Relaxed structures: ScRhAu2

One point defect at a time was put into ScRhAu2: Sc vacancy; Au-on-Sc antisite; Rh vacancy. The perfect cell has 32 atoms. Its lattice was held, and the atoms relaxed.

A neutral Sc vacancy in ScRhAu2 (P4/mmm), 32-atom cell, relaxed in r2SCAN:
{"group": "I4/mmm", "cell": {"a": 11.181, "c": 8.463}, "sites": [["Au", "16k", 0.1257, 0.3743, 0.25], ["Au", "16m", 0.1233, 0.1233, 0.2404], ["Rh", "8i", 0, 0.2544, 0], ["Rh", "8j", 0, 0.2475, 0.5], ["Sc", "2b", 0, 0, 0.5], ["Sc", "4c", 0, 0.5, 0], ["Sc", "8h", 0.2459, 0.2459, 0.5]]}

A neutral Sc vacancy in ScRhAu2 (P4/mmm), 32-atom cell, relaxed in PBEsol:
{"group": "I4/mmm", "cell": {"a": 11.101, "c": 8.388}, "sites": [["Au", "16k", 0.1256, 0.3744, 0.25], ["Au", "16m", 0.1233, 0.1233, 0.2415], ["Rh", "8i", 0, 0.253, 0], ["Rh", "8j", 0, 0.2479, 0.5], ["Sc", "2b", 0, 0, 0.5], ["Sc", "4c", 0, 0.5, 0], ["Sc", "8h", 0.2466, 0.2466, 0.5]]}

A neutral Au-on-Sc antisite in ScRhAu2 (P4/mmm), 32-atom cell, relaxed in r2SCAN:
{"group": "I4/mmm", "cell": {"a": 11.181, "c": 8.463}, "sites": [["Au", "2a", 0, 0, 0], ["Au", "16k", 0.1251, 0.3749, 0.25], ["Au", "16m", 0.1255, 0.1255, 0.2494], ["Rh", "8i", 0, 0.2554, 0], ["Rh", "8j", 0, 0.2484, 0.5], ["Sc", "2b", 0, 0, 0.5], ["Sc", "4c", 0, 0.5, 0], ["Sc", "8h", 0.2479, 0.2479, 0.5]]}

A neutral Au-on-Sc antisite in ScRhAu2 (P4/mmm), 32-atom cell, relaxed in PBEsol:
{"group": "I4/mmm", "cell": {"a": 11.101, "c": 8.388}, "sites": [["Au", "2a", 0, 0, 0], ["Au", "16k", 0.1251, 0.3749, 0.25], ["Au", "16m", 0.1254, 0.1254, 0.2497], ["Rh", "8i", 0, 0.2544, 0], ["Rh", "8j", 0, 0.2487, 0.5], ["Sc", "2b", 0, 0, 0.5], ["Sc", "4c", 0, 0.5, 0], ["Sc", "8h", 0.2483, 0.2483, 0.5]]}

A neutral Rh vacancy in ScRhAu2 (P4/mmm), 32-atom cell, relaxed in r2SCAN:
{"group": "I4/mmm", "cell": {"a": 11.181, "c": 8.463}, "sites": [["Au", "16k", 0.1253, 0.3747, 0.25], ["Au", "16m", 0.1246, 0.1246, 0.2523], ["Rh", "2b", 0, 0, 0.5], ["Rh", "4c", 0, 0.5, 0], ["Rh", "8h", 0.2448, 0.2448, 0], ["Sc", "8i", 0, 0.2509, 0], ["Sc", "8j", 0, 0.2514, 0.5]]}

A neutral Rh vacancy in ScRhAu2 (P4/mmm), 32-atom cell, relaxed in PBEsol:
{"group": "I4/mmm", "cell": {"a": 11.101, "c": 8.388}, "sites": [["Au", "16k", 0.1252, 0.3748, 0.25], ["Au", "16m", 0.1246, 0.1246, 0.2526], ["Rh", "2b", 0, 0, 0.5], ["Rh", "4c", 0, 0.5, 0], ["Rh", "8h", 0.2453, 0.2453, 0], ["Sc", "8i", 0, 0.2498, 0], ["Sc", "8j", 0, 0.2515, 0.5]]}
